Relaxed structures: NbAl3

In NbAl3, one Nb atom in 9 was replaced by Mn, Pb or Bi. All runs used one cell of 36 atoms, in which the atoms and the lattice relaxed.

Mn substituting for Nb in NbAl3 (I4/mmm), 1 in 9, spin-polarized, relaxed in r2SCAN:
{"group": "I4/mmm", "cell": {"a": 11.497, "c": 8.523}, "sites": [["Al", "2b", 0, 0, 0.5], ["Al", "4d", 0, 0.5, 0.25], ["Al", "8h", 0.1635, 0.1635, 0], ["Al", "8j", 0, 0.3329, 0.5], ["Al", "16k", 0.1666, 0.3334, 0.25], ["Al", "16n", 0, 0.1664, 0.2478], ["Mn", "2a", 0, 0, 0], ["Nb", "8h", 0.1661, 0.1661, 0.5], ["Nb", "8i", 0, 0.3349, 0]]}

Mn substituting for Nb in NbAl3 (I4/mmm), 1 in 9, spin-polarized, relaxed in PBEsol:
{"group": "I4/mmm", "cell": {"a": 11.455, "c": 8.504}, "sites": [["Al", "2b", 0, 0, 0.5], ["Al", "4d", 0, 0.5, 0.25], ["Al", "8h", 0.1626, 0.1626, 0], ["Al", "8j", 0, 0.3329, 0.5], ["Al", "16k", 0.1666, 0.3334, 0.25], ["Al", "16n", 0, 0.1662, 0.2475], ["Mn", "2a", 0, 0, 0], ["Nb", "8h", 0.1662, 0.1662, 0.5], ["Nb", "8i", 0, 0.3348, 0]]}

Mn substituting for Nb in NbAl3 (I4/mmm), 1 in 9, spin-polarized, relaxed in HSE06:
{"group": "I4/mmm", "cell": {"a": 11.496, "c": 8.549}, "sites": [["Al", "2b", 0, 0, 0.5], ["Al", "4d", 0, 0.5, 0.25], ["Al", "8h", 0.165, 0.165, 0], ["Al", "8j", 0, 0.333, 0.5], ["Al", "16k", 0.1666, 0.3334, 0.25], ["Al", "16n", 0, 0.167, 0.249], ["Mn", "2a", 0, 0, 0], ["Nb", "8h", 0.166, 0.166, 0.5], ["Nb", "8i", 0, 0.3347, 0]]}

Pb substituting for Nb in NbAl3 (I4/mmm), 1 in 9, relaxed in r2SCAN:
{"group": "I4/mmm", "cell": {"a": 11.653, "c": 8.61}, "sites": [["Al", "2b", 0, 0, 0.5], ["Al", "4d", 0, 0.5, 0.25], ["Al", "8h", 0.1734, 0.1734, 0], ["Al", "8j", 0, 0.3342, 0.5], ["Al", "16k", 0.1667, 0.3333, 0.25], ["Al", "16n", 0, 0.1737, 0.2571], ["Nb", "8h", 0.1646, 0.1646, 0.5], ["Nb", "8i", 0, 0.3339, 0], ["Pb", "2a", 0, 0, 0]]}

Pb substituting for Nb in NbAl3 (I4/mmm), 1 in 9, relaxed in PBEsol:
{"group": "I4/mmm", "cell": {"a": 11.623, "c": 8.605}, "sites": [["Al", "2b", 0, 0, 0.5], ["Al", "4d", 0, 0.5, 0.25], ["Al", "8h", 0.1734, 0.1734, 0], ["Al", "8j", 0, 0.3343, 0.5], ["Al", "16k", 0.1667, 0.3333, 0.25], ["Al", "16n", 0, 0.1737, 0.2574], ["Nb", "8h", 0.1645, 0.1645, 0.5], ["Nb", "8i", 0, 0.334, 0], ["Pb", "2a", 0, 0, 0]]}

Pb substituting for Nb in NbAl3 (I4/mmm), 1 in 9, relaxed in HSE06:
{"group": "I4/mmm", "cell": {"a": 11.638, "c": 8.629}, "sites": [["Al", "2b", 0, 0, 0.5], ["Al", "4d", 0, 0.5, 0.25], ["Al", "8h", 0.1739, 0.1739, 0], ["Al", "8j", 0, 0.3343, 0.5], ["Al", "16k", 0.1667, 0.3333, 0.25], ["Al", "16n", 0, 0.1736, 0.258], ["Nb", "8h", 0.1645, 0.1645, 0.5], ["Nb", "8i", 0, 0.3335, 0], ["Pb", "2a", 0, 0, 0]]}

Bi substituting for Nb in NbAl3 (I4/mmm), 1 in 9, relaxed in r2SCAN:
{"group": "I4/mmm", "cell": {"a": 11.645, "c": 8.643}, "sites": [["Al", "2b", 0, 0, 0.5], ["Al", "4d", 0, 0.5, 0.25], ["Al", "8h", 0.1734, 0.1734, 0], ["Al", "8j", 0, 0.3343, 0.5], ["Al", "16k", 0.1666, 0.3334, 0.25], ["Al", "16n", 0, 0.1732, 0.2585], ["Bi", "2a", 0, 0, 0], ["Nb", "8h", 0.1651, 0.1651, 0.5], ["Nb", "8i", 0, 0.3342, 0]]}

Bi substituting for Nb in NbAl3 (I4/mmm), 1 in 9, relaxed in PBEsol:
{"group": "I4/mmm", "cell": {"a": 11.616, "c": 8.636}, "sites": [["Al", "2b", 0, 0, 0.5], ["Al", "4d", 0, 0.5, 0.25], ["Al", "8h", 0.1734, 0.1734, 0], ["Al", "8j", 0, 0.3344, 0.5], ["Al", "16k", 0.1666, 0.3334, 0.25], ["Al", "16n", 0, 0.1733, 0.2585], ["Bi", "2a", 0, 0, 0], ["Nb", "8h", 0.1649, 0.1649, 0.5], ["Nb", "8i", 0, 0.3345, 0]]}

Bi substituting for Nb in NbAl3 (I4/mmm), 1 in 9, relaxed in HSE06:
{"group": "I4/mmm", "cell": {"a": 11.626, "c": 8.665}, "sites": [["Al", "2b", 0, 0, 0.5], ["Al", "4d", 0, 0.5, 0.25], ["Al", "8h", 0.1739, 0.1739, 0], ["Al", "8j", 0, 0.3344, 0.5], ["Al", "16k", 0.1666, 0.3334, 0.25], ["Al", "16n", 0, 0.1729, 0.2594], ["Bi", "2a", 0, 0, 0], ["Nb", "8h", 0.1651, 0.1651, 0.5], ["Nb", "8i", 0, 0.3338, 0]]}
